Relaxed structures: LiSn2I5

A uniaxial stress strained LiSn2I5 along [100]. Positive strain is tensile. Indices refer to the conventional cell of the ordered crystal (C2). The atoms and the rest of the lattice relaxed, so that the only stress is the imposed one.

LiSn2I5 (C2), relaxed in r2SCAN (our DFT code):
{"group": "C2", "cell": {"a": 14.146, "b": 6.347, "c": 9.989, "beta": 134.27}, "sites": [["I", "2b", 0, 0.4264, 0.5], ["I", "4c", 0.0909, 0.928, 0.8922], ["I", "4c", 0.222, 0.4319, 0.3118], ["Li", "2b", 0, 0.9705, 0.5], ["Sn", "4c", 0.1952, 0.9316, 0.2833]]}

LiSn2I5 (C2), relaxed in AM05 (VASP):
{"group": "C2", "cell": {"a": 14.17, "b": 6.296, "c": 9.999, "beta": 134.2}, "sites": [["I", "2a", 0, 0.4432, 0], ["I", "4c", 0.086, 0.9453, 0.3905], ["I", "4c", 0.2276, 0.4485, 0.821], ["Li", "2a", 0, 0.9823, 0], ["Sn", "4c", 0.1972, 0.948, 0.7845]]}

LiSn2I5 (C2), -1% uniaxial strain along [100], relaxed in r2SCAN (our DFT code):
{"group": "C2", "cell": {"a": 14.007, "b": 6.351, "c": 9.951, "beta": 133.77}, "sites": [["I", "2a", 0, 0.4424, 0], ["I", "4c", 0.0928, 0.9436, 0.3926], ["I", "4c", 0.2215, 0.4483, 0.8127], ["Li", "2a", 0, 0.9871, 0], ["Sn", "4c", 0.1943, 0.9478, 0.7821]]}

LiSn2I5 (C2), -1% uniaxial strain along [100], relaxed in PBEsol (our DFT code):
{"group": "C2", "cell": {"a": 13.702, "b": 6.253, "c": 9.684, "beta": 133.35}, "sites": [["I", "2b", 0, 0.4297, 0.5], ["I", "4c", 0.0934, 0.9288, 0.8871], ["I", "4c", 0.2187, 0.4334, 0.3092], ["Li", "2b", 0, 0.9597, 0.5], ["Sn", "4c", 0.195, 0.9331, 0.2844]]}

LiSn2I5 (C2), -1% uniaxial strain along [100], relaxed in AM05 (VASP):
{"group": "C2", "cell": {"a": 14.027, "b": 6.3, "c": 9.943, "beta": 133.65}, "sites": [["I", "2a", 0, 0.443, 0], ["I", "4c", 0.0876, 0.945, 0.3901], ["I", "4c", 0.2269, 0.4486, 0.8214], ["Li", "2a", 0, 0.9827, 0], ["Sn", "4c", 0.1964, 0.9481, 0.7833]]}

LiSn2I5 (C2), +1% uniaxial strain along [100], relaxed in r2SCAN (our DFT code):
{"group": "C2", "cell": {"a": 14.256, "b": 6.341, "c": 10.044, "beta": 134.65}, "sites": [["I", "2b", 0, 0.5575, 0.5], ["I", "4c", 0.0892, 0.0556, 0.286], ["I", "4c", 0.2227, 0.552, 0.1342], ["Li", "2b", 0, 0.014, 0.5], ["Sn", "4c", 0.1961, 0.0522, 0.1079]]}

LiSn2I5 (C2), +1% uniaxial strain along [100], relaxed in PBEsol (our DFT code):
{"group": "C2", "cell": {"a": 13.959, "b": 6.248, "c": 9.757, "beta": 134.26}, "sites": [["I", "2b", 0, 0.554, 0.5], ["I", "4c", 0.0888, 0.0549, 0.292], ["I", "4c", 0.2199, 0.5505, 0.1324], ["Li", "2b", 0, 0.0248, 0.5], ["Sn", "4c", 0.1972, 0.0507, 0.1071]]}

LiSn2I5 (C2), +1% uniaxial strain along [100], relaxed in AM05 (VASP):
{"group": "C2", "cell": {"a": 14.297, "b": 6.292, "c": 10.061, "beta": 134.67}, "sites": [["I", "2a", 0, 0.5731, 0], ["I", "4c", 0.0845, 0.0707, 0.7779], ["I", "4c", 0.2285, 0.5677, 0.6359], ["Li", "2a", 0, 0.034, 0], ["Sn", "4c", 0.198, 0.0681, 0.6105]]}

LiSn2I5 (C2), +2% uniaxial strain along [100], relaxed in r2SCAN (our DFT code):
{"group": "C2", "cell": {"a": 14.212, "b": 6.337, "c": 10.104, "beta": 134.42}, "sites": [["I", "2b", 0, 0.5573, 0.5], ["I", "4c", 0.0876, 0.0556, 0.2824], ["I", "4c", 0.2236, 0.5518, 0.1362], ["Li", "2b", 0, 0.0143, 0.5], ["Sn", "4c", 0.197, 0.0522, 0.1088]]}

LiSn2I5 (C2), +2% uniaxial strain along [100], relaxed in PBEsol (our DFT code):
{"group": "C2", "cell": {"a": 13.898, "b": 6.245, "c": 9.798, "beta": 133.93}, "sites": [["I", "2b", 0, 0.5539, 0.5], ["I", "4c", 0.0866, 0.0546, 0.2881], ["I", "4c", 0.2204, 0.5505, 0.1343], ["Li", "2b", 0, 0.0255, 0.5], ["Sn", "4c", 0.1983, 0.0507, 0.108]]}

LiSn2I5 (C2), +2% uniaxial strain along [100], relaxed in AM05 (VASP):
{"group": "C2", "cell": {"a": 14.26, "b": 6.287, "c": 10.129, "beta": 134.48}, "sites": [["I", "2b", 0, 0.557, 0.5], ["I", "4c", 0.0832, 0.0544, 0.2743], ["I", "4c", 0.2295, 0.5516, 0.1374], ["Li", "2b", 0, 0.0182, 0.5], ["Sn", "4c", 0.1987, 0.0519, 0.111]]}

LiSn2I5 (C2), +2% uniaxial strain along [100], other dimensions held, relaxed in r2SCAN (our DFT code):
{"group": "C2", "cell": {"a": 14.312, "b": 6.345, "c": 10.093, "beta": 134.37}, "sites": [["I", "2b", 0, 0.5576, 0.5], ["I", "4c", 0.0859, 0.0559, 0.2806], ["I", "4c", 0.2251, 0.5519, 0.1368], ["Li", "2b", 0, 0.013, 0.5], ["Sn", "4c", 0.197, 0.0524, 0.1096]]}

LiSn2I5 (C2), +2% uniaxial strain along [100], other dimensions held, relaxed in PBEsol (our DFT code):
{"group": "C2", "cell": {"a": 14.021, "b": 6.252, "c": 9.809, "beta": 134.0}, "sites": [["I", "2b", 0, 0.5542, 0.5], ["I", "4c", 0.0851, 0.0548, 0.2861], ["I", "4c", 0.2225, 0.5506, 0.1349], ["Li", "2b", 0, 0.0243, 0.5], ["Sn", "4c", 0.1983, 0.0509, 0.1092]]}

LiSn2I5 (C2), +2% uniaxial strain along [100], other dimensions held, relaxed in AM05 (VASP):
{"group": "C2", "cell": {"a": 14.342, "b": 6.297, "c": 10.094, "beta": 134.29}, "sites": [["I", "2a", 0, 0.5734, 0], ["I", "4c", 0.0807, 0.0711, 0.7722], ["I", "4c", 0.2307, 0.5676, 0.6382], ["Li", "2a", 0, 0.0325, 0], ["Sn", "4c", 0.199, 0.0683, 0.6122]]}
